Crystal record: SrCaRu2O6 (Fm-3m)

The starting structure is that of SrRuO3 (Pm-3m), with 1/2 of the Sr replaced by Ca in one ordered arrangement.

Method
Quantum ESPRESSO relaxed the cell in PBE, with GBRV 1.5 ultrasoft PBE pseudopotentials, cutoffs of 40 Ry for the orbitals and 320 Ry for the density, and Gaussian smearing of 0.1 eV. A copy was also relaxed with the machine-learned potential PET-OMat-S.

Computing times, on virtual CPUs of a shared server
Method | k-points | One run
PBE (Quantum ESPRESSO) | 7×7×7 | 76 s on 4 CPUs
PET-OMat-S | n/a | under 1 s on 1 CPU
One run is the wall time to compute the 10-atom cell from scratch, at fixed geometry with those k-points, plus any analysis of its bands, orbitals and charges, which differs between methods.

A machine-learned potential finds that this structure, once disturbed, distorts and gains at least 94 meV per atom. PBE often misses the gap of magnetic compounds like this one. Bulk SrCaRu2O6 was computed with parallel spins. At its relaxed geometry under PBE, the lower of two antiparallel starts ends about 45 meV per magnetic atom higher, and no other order was tried.

Properties
Property | Method and value
Formation energy (eV/atom) | PBE gives −1.715
Spin moment per atom (μB) | PBE gives 0.36
Volume per atom (Å³) | PBE gives 12.25, PET-OMat-S gives 12.26
Bulk modulus (GPa) | PET-OMat-S gives 154

It has no band gap in PBE, and the states at the Fermi level are mainly Ru d and O p.

Experiment
A sample of this composition has been made, with a cell that fits Pnma (Nguyen et al., 2019).

Stability
At 0 K, PET-OMat-S finds it unstable, with imaginary vibration at the zone centre (down to 234i cm⁻¹).

Structure
The crystal is cubic (Fm-3m). Its primitive cell in extended XYZ format, in Å:
10
Lattice="0 3.9415 3.9415 3.9415 0 3.9415 3.9415 3.9415 0" pbc="T T T"
O 3.941 1.971 1.971
O 1.971 1.971 3.941
O 1.971 3.941 1.971
O 0 1.971 1.971
O 1.971 1.971 0
O 1.971 0 1.971
Ca 3.941 3.941 3.941
Sr 0 0 0
Ru 1.971 1.971 1.971
Ru 5.912 5.912 5.912